Relaxed structures: MoSi

One point defect at a time was put into MoSi: Si-on-Mo antisite; B interstitial. The perfect cell has 32 atoms. Its lattice was held, and the atoms relaxed.

MoSi (P4/nmm), relaxed in r2SCAN+SOC:
{"group": "P4/nmm", "origin": 2, "cell": {"a": 3.182, "c": 5.5}, "sites": [["Mo", "2c", 0.25, 0.25, 0.8522], ["Si", "2c", 0.25, 0.25, 0.3749]]}

A neutral Si-on-Mo antisite in MoSi (P4/nmm), 32-atom cell, relaxed in r2SCAN:
{"group": "I4mm", "cell": {"a": 9.001, "c": 10.999}, "sites": [["Mo", "2a", 0, 0, 0.6999], ["Mo", "4b", 0, 0.5, 0.1988], ["Mo", "8c", 0.2491, 0.2491, 0.7011], ["Mo", "8d", 0, 0.2479, 0.0521], ["Mo", "8d", 0, 0.2485, 0.5475], ["Si", "2a", 0, 0, 0.1878], ["Si", "2a", 0, 0, 0.4412], ["Si", "2a", 0, 0, 0.936], ["Si", "4b", 0, 0.5, 0.4397], ["Si", "8c", 0.25, 0.25, 0.9378], ["Si", "8d", 0, 0.249, 0.8136], ["Si", "8d", 0, 0.2571, 0.3124]]}

A neutral Si-on-Mo antisite in MoSi (P4/nmm), 32-atom cell, relaxed in PBEsol:
{"group": "I4mm", "cell": {"a": 8.951, "c": 11.003}, "sites": [["Mo", "2a", 0, 0, 0.6997], ["Mo", "4b", 0, 0.5, 0.1986], ["Mo", "8c", 0.2485, 0.2485, 0.7011], ["Mo", "8d", 0, 0.2484, 0.0524], ["Mo", "8d", 0, 0.2486, 0.5479], ["Si", "2a", 0, 0, 0.1856], ["Si", "2a", 0, 0, 0.4415], ["Si", "2a", 0, 0, 0.9359], ["Si", "4b", 0, 0.5, 0.44], ["Si", "8c", 0.2498, 0.2498, 0.9383], ["Si", "8d", 0, 0.2494, 0.8135], ["Si", "8d", 0, 0.2556, 0.3118]]}

A neutral Si-on-Mo antisite in MoSi (P4/nmm), 32-atom cell, relaxed in r2SCAN+SOC:
{"group": "I4mm", "cell": {"a": 9.0, "c": 11.0}, "sites": [["Mo", "2a", 0, 0, 0.6999], ["Mo", "4b", 0, 0.5, 0.1988], ["Mo", "8c", 0.249, 0.249, 0.7011], ["Mo", "8d", 0, 0.2479, 0.0522], ["Mo", "8d", 0, 0.2485, 0.5474], ["Si", "2a", 0, 0, 0.1878], ["Si", "2a", 0, 0, 0.4411], ["Si", "2a", 0, 0, 0.936], ["Si", "4b", 0, 0.5, 0.4397], ["Si", "8c", 0.25, 0.25, 0.9378], ["Si", "8d", 0, 0.249, 0.8136], ["Si", "8d", 0, 0.2571, 0.3124]]}

A neutral B interstitial in MoSi (P4/nmm), 32-atom cell, relaxed in r2SCAN:
{"group": "I-42m", "cell": {"a": 9.001, "c": 10.999}, "sites": [["B", "2a", 0, 0, 0], ["Mo", "8i", 0.1222, 0.1222, 0.8304], ["Mo", "8i", 0.1256, 0.1256, 0.3253], ["Mo", "16j", 0.1212, 0.3732, 0.6764], ["Si", "8i", 0.1229, 0.1229, 0.5633], ["Si", "8i", 0.144, 0.144, 0.0696], ["Si", "16j", 0.1237, 0.3748, 0.437]]}

A neutral B interstitial in MoSi (P4/nmm), 32-atom cell, relaxed in PBEsol:
{"group": "I-42m", "cell": {"a": 8.951, "c": 11.003}, "sites": [["B", "2a", 0, 0, 0], ["Mo", "8i", 0.122, 0.122, 0.8305], ["Mo", "8i", 0.1256, 0.1256, 0.3251], ["Mo", "16j", 0.1209, 0.3731, 0.6767], ["Si", "8i", 0.1229, 0.1229, 0.5637], ["Si", "8i", 0.144, 0.144, 0.0701], ["Si", "16j", 0.1239, 0.3749, 0.4365]]}

A neutral B interstitial in MoSi (P4/nmm), 32-atom cell, relaxed in r2SCAN+SOC:
{"group": "I-42m", "cell": {"a": 9.0, "c": 11.0}, "sites": [["B", "2a", 0, 0, 0], ["Mo", "8i", 0.1222, 0.1222, 0.8305], ["Mo", "8i", 0.1256, 0.1256, 0.3254], ["Mo", "16j", 0.1212, 0.3732, 0.6764], ["Si", "8i", 0.1229, 0.1229, 0.5633], ["Si", "8i", 0.144, 0.144, 0.0696], ["Si", "16j", 0.1237, 0.3748, 0.437]]}
